Relaxed structures: Sn2SSe

In Sn2SSe, every Sn atom was replaced by Ge or Cd. Each began in the structure of Sn2SSe, and the atoms and the lattice relaxed within its symmetry.

Ge2SSe (Pmm2), unstable to distortion according to a learned potential, relaxed in PBEsol (VASP):
{"group": "Pmm2", "cell": {"a": 3.829, "b": 5.475, "c": 3.949}, "sites": [["Ge", "1a", 0, 0, 0.2035], ["Ge", "1d", 0.5, 0.5, 0.7362], ["S", "1c", 0.5, 0, 0.7848], ["Se", "1b", 0, 0.5, 0.2756]]}

Ge2SSe (Pmm2), held on the lattice of Sn2SSe, relaxed in PBEsol (VASP):
{"group": "Pmm2", "cell": {"a": 4.134, "b": 5.854, "c": 4.171}, "sites": [["Ge", "1a", 0, 0, 0.1783], ["Ge", "1d", 0.5, 0.5, 0.7089], ["S", "1c", 0.5, 0, 0.8122], ["Se", "1b", 0, 0.5, 0.3006]]}
